Orthorhombic CuAlPBr from first principles

This crystal was modelled from CuGaPBr (I212121; itself made from CuGaSe2 by substitution) by replacing Ga by Al.

PBEsol: plane-wave DFT (Quantum ESPRESSO), gave the structure
MACE-MPA-0: machine-learned potential, relaxed for itself
PBE: plane-wave DFT (VASP), relaxed for itself

Computing times, on virtual CPUs of a shared server
Method | k-points | One run
PBEsol (Quantum ESPRESSO) | 7×7×7 | 4.7 min on 8 CPUs
PBE (VASP) | 7×7×7 | not given
MACE-MPA-0 | n/a | under 1 s on 1 CPU
One run is the wall time to compute the 8-atom cell from scratch, at fixed geometry with those k-points, plus any analysis of its bands, orbitals and charges, which differs between methods.

The formation energy's elemental references include the Br2 molecule and orthorhombic P.

Property | PBEsol | MACE-MPA-0 | PBE
Band gap (eV) | 0.79 | n/a | 0.96
Formation energy (eV/atom) | −0.370 | −0.455 | −0.403
Volume per atom (Å³) | 22.01 | 24.56 | 23.63
Bulk modulus (GPa) | n/a | 44 | n/a
Harmonic-mean electron mass (m_e) | n/a | n/a | 0.416
Harmonic-mean hole mass (m_e) | n/a | n/a | 1.89

In PBEsol the gap is indirect; the valence edge is mainly Cu d and P p; the conduction edge is mainly Al p and Cu p.

At 0 K, MACE-MPA-0 finds no imaginary vibration in a supercell of 64 atoms.

The crystal is orthorhombic (I212121). Its primitive cell in POSCAR format:
CuAlPBr
1.0
-2.8586 2.8141 5.4732
2.8586 -2.8141 5.4732
2.8586 2.8141 -5.4732
P Cu Al Br
2 2 2 2
Direct
0.0034 0.25 0.2534
0.4966 0.75 0.2466
0.8261 0.5761 0.25
0.6739 0.9239 0.75
0.3516 0.1016 0.25
0.1484 0.3984 0.75
0.75 0.4813 0.7313
0.25 0.0187 0.7687

Al has 2 Br at 2.52 and 2 P at 2.28 Å; Cu has 2 Br at 2.82 and 2 P at 2.18 Å.